Relaxed structures: BaIrAlO6

Films of BaIrAlO6 with (11-20) faces were cut to different thicknesses. Each has the bulk's composition, and bare surfaces. The in-plane lattice was held at the bulk's, and all atoms relaxed.

BaIrAlO6 (P312), relaxed in r2SCAN+D3(BJ):
{"group": "P312", "cell": {"a": 5.086, "c": 5.634}, "sites": [["Al", "1d", "1/3", "2/3", 0.5], ["Ba", "1a", 0, 0, 0], ["Ir", "1f", "2/3", "1/3", 0.5], ["O", "6l", 0.0008, 0.4079, 0.6937]]}

The (11-20) surface of BaIrAlO6 (P312), 5.1 Å film, relaxed in r2SCAN:
18
Lattice="5.6823 0 0 0 8.8227 0 0 0 17.4925" pbc="T T F"
O 2.878 7.455 5.486
Ir 2.856 7.525 7.173
O 1.642 0.092 7.639
O 4.056 0.101 7.654
O 1.611 6.197 7.731
O 4.093 6.193 7.748
O 2.842 2.973 7.952
Ba 5.673 3.491 8.032
Al 2.84 1.263 8.423
Al 2.842 5.675 9.069
O 2.84 7.384 9.541
Ba 0.009 7.902 9.46
O 1.589 1.781 9.744
O 4.071 1.786 9.762
O 1.626 4.513 9.839
O 4.04 4.503 9.853
Ir 2.827 3.114 10.319
O 2.804 3.044 12.006

The (11-20) surface of BaIrAlO6 (P312), 5.1 Å film, relaxed in PBEsol:
18
Lattice="5.7153 0 0 0 8.7763 0 0 0 17.4925" pbc="T T F"
O 2.942 7.461 5.465
Ir 2.889 7.505 7.161
O 1.658 0.107 7.623
O 4.092 0.128 7.658
O 1.632 6.172 7.676
O 4.128 6.153 7.708
O 2.855 2.979 8.037
Ba 5.692 3.362 8.16
Al 2.854 1.237 8.479
Al 2.861 5.625 9.013
Ba 0.023 7.751 9.332
O 2.86 7.368 9.456
O 1.587 1.765 9.784
O 4.084 1.784 9.817
O 1.624 4.516 9.834
O 4.057 4.495 9.869
Ir 2.826 3.117 10.331
O 2.773 3.073 12.028

The (11-20) surface of BaIrAlO6 (P312), 5.1 Å film, relaxed in r2SCAN+D3(BJ):
18
Lattice="5.6334 0 0 0 8.8091 0 0 0 17.4925" pbc="T T F"
O 2.828 7.416 5.488
Ir 2.821 7.504 7.174
O 1.615 0.09 7.633
O 4.024 0.093 7.638
O 1.58 6.181 7.752
O 4.06 6.18 7.758
O 2.817 2.975 7.937
Ba 5.631 3.53 8.001
Al 2.816 1.266 8.405
Al 2.817 5.671 9.088
Ba 0.003 7.934 9.491
O 2.816 7.38 9.556
O 1.573 1.776 9.735
O 4.053 1.777 9.74
O 1.61 4.498 9.855
O 4.019 4.495 9.859
Ir 2.812 3.1 10.319
O 2.806 3.011 12.004

The (11-20) surface of BaIrAlO6 (P312), 7.6 Å film, relaxed in r2SCAN:
27
Lattice="5.6823 0 0 0 8.8227 0 0 0 20.0262" pbc="T T F"
O 2.657 6.63 6.007
O 4.22 2.659 6.609
O 4.352 8.636 7.32
Ir 2.951 7.42 7.468
Al 3.477 1.466 7.581
O 2.058 0.208 7.687
Ba 0.04 4.169 7.752
O 2.21 2.679 8.272
O 4.094 6.495 8.612
O 1.76 6.738 8.775
O 4.16 1.676 9.268
O 4.057 4.372 9.899
Ir 2.841 2.9 10.013
Al 2.841 5.806 10.013
Ba 0 8.515 10.013
O 1.625 4.372 10.127
O 1.523 1.676 10.758
O 3.922 6.738 11.251
O 1.588 6.495 11.415
O 3.472 2.679 11.755
O 3.625 0.208 12.339
Ba 5.642 4.169 12.274
Al 2.205 1.466 12.445
Ir 2.732 7.42 12.558
O 1.33 8.636 12.706
O 1.462 2.659 13.417
O 3.025 6.63 14.019

The (11-20) surface of BaIrAlO6 (P312), 7.6 Å film, relaxed in PBEsol:
27
Lattice="5.7153 0 0 0 8.7763 0 0 0 20.0262" pbc="T T F"
O 2.727 6.598 6.007
O 4.39 2.659 6.696
O 4.412 8.59 7.339
Ir 2.997 7.386 7.481
Al 3.55 1.469 7.607
O 2.107 0.219 7.699
Ba 0.109 4.203 7.821
O 2.291 2.733 8.226
O 4.124 6.472 8.648
O 1.772 6.672 8.746
O 4.162 1.599 9.347
O 4.088 4.324 9.863
Ir 2.858 2.852 10.013
Al 2.858 5.752 10.013
Ba 0 8.42 10.013
O 1.627 4.324 10.163
O 1.553 1.599 10.679
O 3.943 6.672 11.28
O 1.591 6.472 11.378
O 3.424 2.733 11.8
Ba 5.607 4.203 12.205
O 3.609 0.219 12.327
Al 2.166 1.469 12.419
Ir 2.718 7.386 12.545
O 1.304 8.59 12.687
O 1.326 2.659 13.33
O 2.988 6.598 14.02

The (11-20) surface of BaIrAlO6 (P312), 7.6 Å film, relaxed in r2SCAN+D3(BJ):
27
Lattice="5.6334 0 0 0 8.8091 0 0 0 20.0262" pbc="T T F"
O 2.614 6.609 6.013
O 4.169 2.662 6.598
O 4.313 8.623 7.31
Ir 2.915 7.406 7.469
Al 3.439 1.466 7.573
O 2.023 0.205 7.696
Ba 0.039 4.176 7.739
O 2.173 2.669 8.276
O 4.065 6.486 8.608
O 1.731 6.721 8.78
O 4.131 1.68 9.255
O 4.03 4.364 9.898
Ir 2.817 2.892 10.013
Al 2.817 5.795 10.013
Ba 0 8.506 10.013
O 1.603 4.364 10.128
O 1.502 1.68 10.771
O 3.902 6.721 11.246
O 1.569 6.486 11.418
O 3.46 2.669 11.751
O 3.611 0.205 12.331
Ba 5.594 4.176 12.287
Al 2.194 1.466 12.453
Ir 2.718 7.406 12.557
O 1.32 8.623 12.716
O 1.464 2.662 13.428
O 3.019 6.609 14.013

The (11-20) surface of BaIrAlO6 (P312), 10.1 Å film, relaxed in r2SCAN:
36
Lattice="5.6823 0 0 0 8.8227 0 0 0 22.56" pbc="T T F"
O 3.271 6.742 5.794
O 3.723 2.854 6.869
Ir 3.13 7.422 7.329
O 4.299 0.062 7.417
O 1.949 0.016 7.56
Ba 5.675 4.176 7.734
Al 3.132 1.501 7.751
O 1.892 6.322 8.258
O 1.714 2.402 8.642
O 4.206 6.708 8.666
O 3.857 1.654 9.432
O 3.833 4.22 9.531
Al 2.912 5.812 9.807
Ba 0.116 8.732 9.853
Ir 2.668 2.9 10.233
O 1.606 4.49 10.339
O 2.068 7.218 10.691
O 1.565 1.763 11.288
O 4.117 6.175 11.272
O 3.614 2.807 11.869
O 4.076 0.079 12.221
Ir 3.014 7.311 12.327
Ba 5.566 4.321 12.707
Al 2.771 1.401 12.753
O 1.85 8.631 13.029
O 1.825 6.065 13.128
O 1.476 2.297 13.894
O 3.968 6.813 13.918
O 3.79 1.911 14.302
Al 2.55 5.912 14.809
Ba 0.007 8.587 14.826
O 3.733 4.427 15
O 1.384 4.473 15.143
Ir 2.552 3.011 15.231
O 1.96 7.266 15.691
O 2.411 2.33 16.766

The (11-20) surface of BaIrAlO6 (P312), 10.1 Å film, relaxed in PBEsol:
36
Lattice="5.7153 0 0 0 8.7763 0 0 0 22.56" pbc="T T F"
O 3.279 6.683 5.835
O 3.906 2.84 6.963
O 4.361 0.028 7.445
Ir 3.155 7.371 7.376
O 1.997 0.028 7.593
Al 3.222 1.483 7.792
Ba 0.026 4.245 7.82
O 1.898 6.285 8.295
O 1.8 2.495 8.558
O 4.232 6.642 8.707
O 3.842 1.543 9.532
O 3.849 4.174 9.525
Al 2.916 5.779 9.862
Ba 0.101 8.628 9.872
Ir 2.671 2.884 10.21
O 1.612 4.497 10.431
O 2.17 7.299 10.663
O 1.581 1.696 11.218
O 4.134 6.084 11.342
O 3.545 2.91 11.897
O 4.103 0.109 12.129
Ir 3.044 7.272 12.35
Al 2.8 1.391 12.698
Ba 5.614 4.24 12.687
O 1.873 5.931 13.028
O 1.867 8.563 13.035
O 1.483 2.254 13.852
O 3.915 6.884 14.002
O 3.817 1.897 14.265
Ba 5.689 8.633 14.74
Al 2.493 5.871 14.768
O 3.718 4.416 14.967
O 1.355 4.416 15.115
Ir 2.56 2.982 15.184
O 1.809 7.228 15.597
O 2.436 2.294 16.725

The (11-20) surface of BaIrAlO6 (P312), 10.1 Å film, relaxed in r2SCAN+D3(BJ):
36
Lattice="5.6334 0 0 0 8.8091 0 0 0 22.56" pbc="T T F"
O 3.236 6.734 5.789
O 3.654 2.858 6.877
Ir 3.096 7.41 7.327
O 4.259 0.067 7.421
O 1.91 0.011 7.564
Ba 5.623 4.178 7.721
Al 3.085 1.497 7.761
O 1.865 6.306 8.257
O 1.669 2.396 8.656
O 4.179 6.689 8.654
O 3.808 1.643 9.441
O 3.801 4.204 9.534
Al 2.89 5.802 9.802
Ba 0.103 8.713 9.868
Ir 2.629 2.896 10.242
O 1.578 4.493 10.341
O 2.06 7.214 10.681
O 1.527 1.766 11.303
O 4.107 6.171 11.257
O 3.573 2.81 11.879
O 4.055 0.089 12.219
Ir 3.005 7.3 12.318
Ba 5.53 4.308 12.692
Al 2.743 1.398 12.757
O 1.833 8.609 13.026
O 1.825 6.047 13.119
O 1.454 2.285 13.906
O 3.964 6.8 13.904
O 3.768 1.901 14.303
Al 2.549 5.901 14.799
Ba 0.011 8.583 14.839
O 3.723 4.416 14.996
O 1.375 4.471 15.139
Ir 2.537 3.005 15.233
O 1.979 7.262 15.683
O 2.398 2.33 16.771
